Relaxed structures: SOI2

In SOI2 at 1 GPa, every S atom was replaced by Se or Te. Each began in the structure of SOI2, and the atoms and the lattice relaxed at 1 GPa within its symmetry.

SOI2 (P21/c), at 1 GPa, relaxed in rev-vdW-DF2 (VASP):
{"group": "P2_1/c", "cell": {"a": 8.986, "b": 6.215, "c": 7.98, "beta": 98.24}, "sites": [["I", "4e", 0.2517, 0.7241, 0.4348], ["I", "4e", 0.3783, 0.1985, 0.1852], ["O", "4e", 0.0764, 0.2005, 0.3963], ["S", "4e", 0.13, 0.0539, 0.2719]]}

SeOI2 (P21/c), at 1 GPa, relaxed in rev-vdW-DF2 (VASP):
{"group": "P2_1/c", "cell": {"a": 9.267, "b": 6.209, "c": 8.005, "beta": 99.94}, "sites": [["I", "4e", 0.2542, 0.7243, 0.4318], ["I", "4e", 0.3814, 0.2075, 0.1791], ["O", "4e", 0.0708, 0.2239, 0.3885], ["Se", "4e", 0.1249, 0.0577, 0.2481]]}

SeOI2 (P21/c), at 1 GPa, relaxed in r2SCAN+D3(BJ) (VASP):
{"group": "P2_1/c", "cell": {"a": 9.308, "b": 6.277, "c": 8.103, "beta": 99.92}, "sites": [["I", "4e", 0.2503, 0.7328, 0.4265], ["I", "4e", 0.3789, 0.2059, 0.1815], ["O", "4e", 0.0761, 0.2236, 0.3836], ["Se", "4e", 0.1288, 0.0598, 0.2482]]}

TeOI2 (P21/c), at 1 GPa, relaxed in rev-vdW-DF2 (VASP):
{"group": "P2_1/c", "cell": {"a": 9.911, "b": 5.821, "c": 8.697, "beta": 105.5}, "sites": [["I", "4e", 0.2664, 0.7114, 0.4387], ["I", "4e", 0.3722, 0.2184, 0.1853], ["O", "4e", 0.0484, 0.2251, 0.3437], ["Te", "4e", 0.1054, 0.012, 0.2043]]}
